Relaxed structures: W3MoSe4Te4

One point defect at a time was put into W3MoSe4Te4: W-on-Te antisite (site 2 of 4); W vacancy (next to 6 Se). The perfect cell has 36 atoms. Its lattice was held, and the atoms relaxed.

W3MoSe4Te4 (P3m1), relaxed in rev-vdW-DF2 (VASP):
{"group": "P3m1", "cell": {"a": 3.416, "c": 27.195}, "sites": [["Mo", "1b", "1/3", "2/3", 0.6204], ["Se", "1b", "1/3", "2/3", 0.9455], ["Se", "1c", "2/3", "1/3", 0.0614], ["Se", "1c", "2/3", "1/3", 0.1825], ["Se", "1c", "2/3", "1/3", 0.5606], ["Te", "1b", "1/3", "2/3", 0.3034], ["Te", "1b", "1/3", "2/3", 0.441], ["Te", "1b", "1/3", "2/3", 0.8163], ["Te", "1c", "2/3", "1/3", 0.6893], ["W", "1b", "1/3", "2/3", 0.1219], ["W", "1c", "2/3", "1/3", 0.3722], ["W", "1c", "2/3", "1/3", 0.8855]]}

A neutral W-on-Te antisite (site 2 of 4) in W3MoSe4Te4 (P3m1), 36-atom cell, spin-polarized, relaxed in rev-vdW-DF2 (VASP):
{"group": "P31m", "cell": {"a": 5.917, "c": 27.195}, "sites": [["Mo", "1a", 0, 0, 0.6199], ["Mo", "2b", "1/3", "2/3", 0.6202], ["Se", "1a", 0, 0, 0.9463], ["Se", "2b", "1/3", "2/3", 0.9463], ["Se", "3c", 0, 0.3308, 0.1837], ["Se", "3c", 0, 0.3342, 0.5603], ["Se", "3c", 0, 0.3344, 0.0628], ["Te", "1a", 0, 0, 0.4443], ["Te", "1a", 0, 0, 0.817], ["Te", "2b", "1/3", "2/3", 0.3004], ["Te", "2b", "1/3", "2/3", 0.4388], ["Te", "2b", "1/3", "2/3", 0.817], ["Te", "3c", 0, 0.3329, 0.689], ["W", "1a", 0, 0, 0.1228], ["W", "1a", 0, 0, 0.3063], ["W", "2b", "1/3", "2/3", 0.1235], ["W", "3c", 0, 0.3078, 0.3683], ["W", "3c", 0, 0.3333, 0.8862]]}

A neutral W vacancy (next to 6 Se) in W3MoSe4Te4 (P3m1), 36-atom cell, spin-polarized, relaxed in rev-vdW-DF2 (VASP):
{"group": "P31m", "cell": {"a": 5.917, "c": 27.195}, "sites": [["Mo", "1a", 0, 0, 0.6202], ["Mo", "2b", "1/3", "2/3", 0.6202], ["Se", "1a", 0, 0, 0.9476], ["Se", "2b", "1/3", "2/3", 0.9477], ["Se", "3c", 0, 0.3333, 0.5604], ["Se", "3c", 0, 0.3468, 0.183], ["Se", "3c", 0, 0.3504, 0.0627], ["Te", "1a", 0, 0, 0.3006], ["Te", "1a", 0, 0, 0.4382], ["Te", "1a", 0, 0, 0.8184], ["Te", "2b", "1/3", "2/3", 0.3003], ["Te", "2b", "1/3", "2/3", 0.4385], ["Te", "2b", "1/3", "2/3", 0.8182], ["Te", "3c", 0, 0.3333, 0.6891], ["W", "2b", "1/3", "2/3", 0.1232], ["W", "3c", 0, 0.3339, 0.8875], ["W", "3c", 0, 0.3343, 0.3695]]}
